Relaxed structures: AlGeSiO6

Biaxial strain was applied to AlGeSiO6 in the (001) plane. Positive strain is tensile. Indices refer to the conventional cell of the ordered crystal (P2). The atoms and the rest of the lattice relaxed, so that the only stress is the imposed one.

AlGeSiO6 (P2), -1.6% biaxial strain in the (001) plane, relaxed in LDA (GPAW):
{"group": "P2", "cell": {"a": 5.117, "b": 5.826, "c": 5.314, "beta": 117.33}, "sites": [["Al", "1c", 0.5, 0.4993, 0], ["Ge", "1b", 0, 0.8286, 0.5], ["O", "2e", 0.1976, 0.6684, 0.801], ["O", "2e", 0.2126, 0.007, 0.4036], ["O", "2e", 0.4403, 0.3263, 0.2316], ["Si", "1d", 0.5, 0.1687, 0.5]]}

AlGeSiO6 (P2), -0.8% biaxial strain in the (001) plane, relaxed in LDA (GPAW):
{"group": "P2", "cell": {"a": 5.159, "b": 5.873, "c": 5.275, "beta": 117.74}, "sites": [["Al", "1c", 0.5, 0.4995, 0], ["Ge", "1b", 0, 0.8313, 0.5], ["O", "2e", 0.1999, 0.6701, 0.8021], ["O", "2e", 0.2134, 0.0067, 0.4044], ["O", "2e", 0.44, 0.3246, 0.2301], ["Si", "1d", 0.5, 0.1665, 0.5]]}

AlGeSiO6 (P2), +0.8% biaxial strain in the (001) plane, relaxed in LDA (GPAW):
{"group": "P2", "cell": {"a": 5.195, "b": 5.968, "c": 5.242, "beta": 118.61}, "sites": [["Al", "1b", 0, 0.4999, 0.5], ["Ge", "1c", 0.5, 0.1636, 0], ["O", "2e", 0.1952, 0.3268, 0.7958], ["O", "2e", 0.227, 0.6785, 0.4392], ["O", "2e", 0.406, 0.9939, 0.2148], ["Si", "1d", 0.5, 0.8379, 0.5]]}

AlGeSiO6 (P2), +1.6% biaxial strain in the (001) plane, relaxed in LDA (GPAW):
{"group": "P2", "cell": {"a": 5.154, "b": 6.015, "c": 5.283, "beta": 119.05}, "sites": [["Al", "1b", 0, 0.4996, 0.5], ["Ge", "1c", 0.5, 0.1612, 0], ["O", "2e", 0.1937, 0.3255, 0.7939], ["O", "2e", 0.2254, 0.6799, 0.4387], ["O", "2e", 0.4069, 0.9941, 0.2156], ["Si", "1d", 0.5, 0.8401, 0.5]]}

AlGeSiO6 (P2), +1.6% biaxial strain in the (001) plane, other dimensions held, relaxed in LDA (GPAW):
{"group": "P2", "cell": {"a": 5.254, "b": 6.015, "c": 5.283, "beta": 118.54}, "sites": [["Al", "1b", 0, 0.5016, 0.5], ["Ge", "1c", 0.5, 0.163, 0], ["O", "2e", 0.2008, 0.327, 0.7917], ["O", "2e", 0.229, 0.6789, 0.4419], ["O", "2e", 0.4112, 0.9933, 0.2171], ["Si", "1d", 0.5, 0.837, 0.5]]}
